GeSiS3O (P1)

GeSiS3O was modelled from GeSiO4 (I-4; itself made from SiO2 by substitution) by replacing 75% of the O by S in an ordered pattern.

How was it computed?
Structure relaxed by r2SCAN in the program VASP. Also run on that structure: the hybrid HSE06@PBE (GPAW). Relaxed separately: PBEsol (Quantum ESPRESSO).

Computing times, on virtual CPUs of a shared server
Method | k-points | One run
r2SCAN (VASP) | 7×7×7 | not given
r2SCAN (GPAW) | 7×7×7 | 9.4 min on 8 CPUs
PBEsol (Quantum ESPRESSO) | 7×7×7 | not given
HSE06@PBE (GPAW) | 4×4×4 | 9.3 min on 2 CPUs
One run is the wall time to compute the 6-atom cell from scratch, at fixed geometry with those k-points, plus any analysis of its bands, orbitals and charges, which differs between methods.

The HSE06@PBE k-mesh misses a band edge, which was reached by a step of 0.13 eV along the r2SCAN bands. The formation energy's elemental references include the S8 molecule.

Where are the atoms?
The crystal is triclinic (P1). Its primitive cell in POSCAR format:
GeSiS3O
1.0
-5.6931 0.081 0.2151
-0.3946 5.8488 -0.0878
3.193 -2.8971 -3.9349
O S Si Ge
1 3 1 1
Direct
0.6401 0.007 0.8893
0.9221 0.9315 0.5661
0.3259 0.3716 0.4942
0.1237 0.6727 0.0328
0.9752 0.0057 0.9968
0.263 0.7615 0.5208

What does the calculation predict?
Band gap (eV): r2SCAN gives 3.18, HSE06@PBE gives 3.92, PBEsol gives 2.63
Formation energy (eV/atom): r2SCAN gives −0.987, PBEsol gives −0.903
Volume per atom (Å³): r2SCAN gives 21.42, PBEsol gives 20.98
Harmonic-mean hole mass (m_e): r2SCAN gives 1.41, PBEsol gives 1.29

In r2SCAN the gap is indirect; the valence edge is mainly S p; the conduction edge is mainly S p and Ge s.

What is known of its stability?
At 0 K, the machine-learned potential MACE-MPA-0 finds no imaginary vibration in a supercell of 48 atoms. Its r2SCAN energy of mixing from GeSiO4 and GeSiS4 in the I-4 structure is +53 meV/atom.